Relaxed structures: La3HfSb5

In La3HfSb5, one La atom in 12 was replaced by Ca, Y or Zr. All runs used one cell of 36 atoms, in which the atoms and the lattice relaxed.

Ca substituting for La in La3HfSb5 (P63/mcm), 1 in 12, relaxed in r2SCAN:
{"group": "Amm2", "cell": {"a": 12.833, "b": 16.716, "c": 9.633}, "sites": [["Ca", "2b", 0.5, 0, 0.3784], ["Hf", "4c", 0.1249, 0, 0.9985], ["Hf", "4c", 0.3759, 0, 0.0034], ["La", "2a", 0, 0, 0.3827], ["La", "4c", 0.2535, 0, 0.6151], ["La", "4d", 0, 0.1912, 0.8092], ["La", "4e", 0.5, 0.1908, 0.8101], ["La", "8f", 0.251, 0.1907, 0.1909], ["Sb", "2a", 0, 0, 0.744], ["Sb", "2b", 0.5, 0, 0.7471], ["Sb", "4c", 0.2483, 0, 0.2543], ["Sb", "4d", 0, 0.1271, 0.1274], ["Sb", "4e", 0.5, 0.1275, 0.1296], ["Sb", "8f", 0.1255, 0.167, 0.5005], ["Sb", "8f", 0.2503, 0.1269, 0.8721], ["Sb", "8f", 0.3762, 0.166, 0.4997]]}

Ca substituting for La in La3HfSb5 (P63/mcm), 1 in 12, relaxed in PBEsol:
{"group": "Amm2", "cell": {"a": 12.604, "b": 16.439, "c": 9.47}, "sites": [["Ca", "2b", 0.5, 0, 0.3798], ["Hf", "4c", 0.1249, 0, 0.9987], ["Hf", "4c", 0.3758, 0, 0.0029], ["La", "2a", 0, 0, 0.3832], ["La", "4c", 0.2527, 0, 0.6148], ["La", "4d", 0, 0.1915, 0.809], ["La", "4e", 0.5, 0.1911, 0.8097], ["La", "8f", 0.2507, 0.1911, 0.1911], ["Sb", "2a", 0, 0, 0.7399], ["Sb", "2b", 0.5, 0, 0.7421], ["Sb", "4c", 0.2485, 0, 0.2584], ["Sb", "4d", 0, 0.1292, 0.1295], ["Sb", "4e", 0.5, 0.1294, 0.1321], ["Sb", "8f", 0.1255, 0.1669, 0.5005], ["Sb", "8f", 0.2502, 0.129, 0.8699], ["Sb", "8f", 0.376, 0.166, 0.4997]]}

Y substituting for La in La3HfSb5 (P63/mcm), 1 in 12, relaxed in r2SCAN:
{"group": "Amm2", "cell": {"a": 12.803, "b": 16.684, "c": 9.634}, "sites": [["Hf", "4c", 0.1245, 0, 0.0018], ["Hf", "4c", 0.3744, 0, 0.0003], ["La", "2b", 0.5, 0, 0.3828], ["La", "4c", 0.2477, 0, 0.6165], ["La", "4d", 0, 0.1906, 0.8117], ["La", "4e", 0.5, 0.1911, 0.8092], ["La", "8f", 0.2496, 0.1919, 0.1901], ["Sb", "2a", 0, 0, 0.7442], ["Sb", "2b", 0.5, 0, 0.7456], ["Sb", "4c", 0.2492, 0, 0.256], ["Sb", "4d", 0, 0.1266, 0.1333], ["Sb", "4e", 0.5, 0.1276, 0.1281], ["Sb", "8f", 0.1216, 0.1634, 0.4975], ["Sb", "8f", 0.2496, 0.1276, 0.8723], ["Sb", "8f", 0.375, 0.1664, 0.4995], ["Y", "2a", 0, 0, 0.376]]}

Y substituting for La in La3HfSb5 (P63/mcm), 1 in 12, relaxed in PBEsol:
{"group": "Amm2", "cell": {"a": 12.572, "b": 16.423, "c": 9.464}, "sites": [["Hf", "4c", 0.1257, 0, 0.0005], ["Hf", "4c", 0.3758, 0, 0.0014], ["La", "2a", 0, 0, 0.3833], ["La", "4c", 0.2516, 0, 0.6161], ["La", "4d", 0, 0.1913, 0.8087], ["La", "4e", 0.5, 0.191, 0.8114], ["La", "8f", 0.2503, 0.1923, 0.1903], ["Sb", "2a", 0, 0, 0.7414], ["Sb", "2b", 0.5, 0, 0.7385], ["Sb", "4c", 0.2512, 0, 0.2601], ["Sb", "4d", 0, 0.1297, 0.1302], ["Sb", "4e", 0.5, 0.1289, 0.1354], ["Sb", "8f", 0.1252, 0.1664, 0.4993], ["Sb", "8f", 0.2503, 0.1295, 0.8702], ["Sb", "8f", 0.3776, 0.1637, 0.4979], ["Y", "2b", 0.5, 0, 0.3785]]}

Zr substituting for La in La3HfSb5 (P63/mcm), 1 in 12, relaxed in r2SCAN:
{"group": "Amm2", "cell": {"a": 12.744, "b": 16.643, "c": 9.612}, "sites": [["Hf", "4c", 0.1271, 0, 0.0013], ["Hf", "4c", 0.3759, 0, 0.0014], ["La", "2a", 0, 0, 0.3837], ["La", "4c", 0.2527, 0, 0.6164], ["La", "4d", 0, 0.1909, 0.8096], ["La", "4e", 0.5, 0.1896, 0.8129], ["La", "8f", 0.2499, 0.1933, 0.1893], ["Sb", "2a", 0, 0, 0.7466], ["Sb", "2b", 0.5, 0, 0.7402], ["Sb", "4c", 0.2555, 0, 0.2585], ["Sb", "4d", 0, 0.1277, 0.1296], ["Sb", "4e", 0.5, 0.1249, 0.1429], ["Sb", "8f", 0.1242, 0.1656, 0.4985], ["Sb", "8f", 0.2513, 0.1286, 0.8721], ["Sb", "8f", 0.382, 0.1592, 0.4924], ["Zr", "2b", 0.5, 0, 0.3754]]}

Zr substituting for La in La3HfSb5 (P63/mcm), 1 in 12, relaxed in PBEsol:
{"group": "Amm2", "cell": {"a": 12.519, "b": 16.399, "c": 9.43}, "sites": [["Hf", "4c", 0.1272, 0, 0.0015], ["Hf", "4c", 0.3762, 0, 0.0002], ["La", "2a", 0, 0, 0.3835], ["La", "4c", 0.2516, 0, 0.6162], ["La", "4d", 0, 0.1911, 0.8085], ["La", "4e", 0.5, 0.1901, 0.8144], ["La", "8f", 0.2504, 0.1935, 0.189], ["Sb", "2a", 0, 0, 0.742], ["Sb", "2b", 0.5, 0, 0.7328], ["Sb", "4c", 0.2563, 0, 0.2627], ["Sb", "4d", 0, 0.1297, 0.1313], ["Sb", "4e", 0.5, 0.1266, 0.1451], ["Sb", "8f", 0.1249, 0.1657, 0.4979], ["Sb", "8f", 0.2507, 0.1303, 0.8695], ["Sb", "8f", 0.3805, 0.1597, 0.494], ["Zr", "2b", 0.5, 0, 0.3804]]}
